Relaxed structures: Mg5Zn3O8

Biaxial strain was applied to Mg5Zn3O8 in the (0001) plane. Positive strain is tensile. Indices refer to the conventional cell of the ordered crystal (R3m). On the cubic axes of the simpler crystal in which Mg and Zn aren't told apart, (0001) is of the type {111}. The atoms and the rest of the lattice relaxed, so that the only stress is the imposed one.

Mg5Zn3O8 (R3m), -0.75% biaxial strain in the (0001) plane, relaxed in PBEsol:
{"group": "R3m", "cell": {"a": 2.974, "c": 58.792}, "sites": [["Mg", "3a", 0, 0, 0.1252], ["Mg", "3a", 0, 0, 0.5], ["Mg", "3a", 0, 0, 0.6247], ["Mg", "3a", 0, 0, 0.7505], ["Mg", "3a", 0, 0, 0.8747], ["O", "3a", 0, 0, 0.0635], ["O", "3a", 0, 0, 0.1873], ["O", "3a", 0, 0, 0.3117], ["O", "3a", 0, 0, 0.4379], ["O", "3a", 0, 0, 0.5616], ["O", "3a", 0, 0, 0.6876], ["O", "3a", 0, 0, 0.8126], ["O", "3a", 0, 0, 0.9378], ["Zn", "3a", 0, 0, 0.2497], ["Zn", "3a", 0, 0, 0.3755], ["Zn", "3a", 0, 0, 0.9997]]}

Mg5Zn3O8 (R3m), -1.5% biaxial strain in the (0001) plane, relaxed in PBEsol:
{"group": "R3m", "cell": {"a": 2.952, "c": 59.032}, "sites": [["Mg", "3a", 0, 0, 0.1254], ["Mg", "3a", 0, 0, 0.2494], ["Mg", "3a", 0, 0, 0.3753], ["Mg", "3a", 0, 0, 0.5001], ["Mg", "3a", 0, 0, 0.8747], ["O", "3a", 0, 0, 0.0622], ["O", "3a", 0, 0, 0.1874], ["O", "3a", 0, 0, 0.3124], ["O", "3a", 0, 0, 0.4385], ["O", "3a", 0, 0, 0.5621], ["O", "3a", 0, 0, 0.6884], ["O", "3a", 0, 0, 0.8127], ["O", "3a", 0, 0, 0.9363], ["Zn", "3a", 0, 0, 0.0003], ["Zn", "3a", 0, 0, 0.6245], ["Zn", "3a", 0, 0, 0.7503]]}

Mg5Zn3O8 (R3m), -2.25% biaxial strain in the (0001) plane, relaxed in PBEsol:
{"group": "R3m", "cell": {"a": 2.929, "c": 59.274}, "sites": [["Mg", "3a", 0, 0, 0.1253], ["Mg", "3a", 0, 0, 0.4999], ["Mg", "3a", 0, 0, 0.6247], ["Mg", "3a", 0, 0, 0.7507], ["Mg", "3a", 0, 0, 0.8746], ["O", "3a", 0, 0, 0.0638], ["O", "3a", 0, 0, 0.1872], ["O", "3a", 0, 0, 0.3116], ["O", "3a", 0, 0, 0.438], ["O", "3a", 0, 0, 0.5614], ["O", "3a", 0, 0, 0.6877], ["O", "3a", 0, 0, 0.8126], ["O", "3a", 0, 0, 0.9377], ["Zn", "3a", 0, 0, 0.2496], ["Zn", "3a", 0, 0, 0.3756], ["Zn", "3a", 0, 0, 0.9997]]}

Mg5Zn3O8 (R3m), -2.25% biaxial strain in the (0001) plane, other dimensions held, relaxed in PBEsol:
{"group": "R3m", "cell": {"a": 2.929, "c": 58.553}, "sites": [["Mg", "3a", 0, 0, 0.1253], ["Mg", "3a", 0, 0, 0.4999], ["Mg", "3a", 0, 0, 0.6247], ["Mg", "3a", 0, 0, 0.7506], ["Mg", "3a", 0, 0, 0.8746], ["O", "3a", 0, 0, 0.0637], ["O", "3a", 0, 0, 0.1872], ["O", "3a", 0, 0, 0.3116], ["O", "3a", 0, 0, 0.438], ["O", "3a", 0, 0, 0.5615], ["O", "3a", 0, 0, 0.6877], ["O", "3a", 0, 0, 0.8126], ["O", "3a", 0, 0, 0.9377], ["Zn", "3a", 0, 0, 0.2496], ["Zn", "3a", 0, 0, 0.3756], ["Zn", "3a", 0, 0, 0.9997]]}
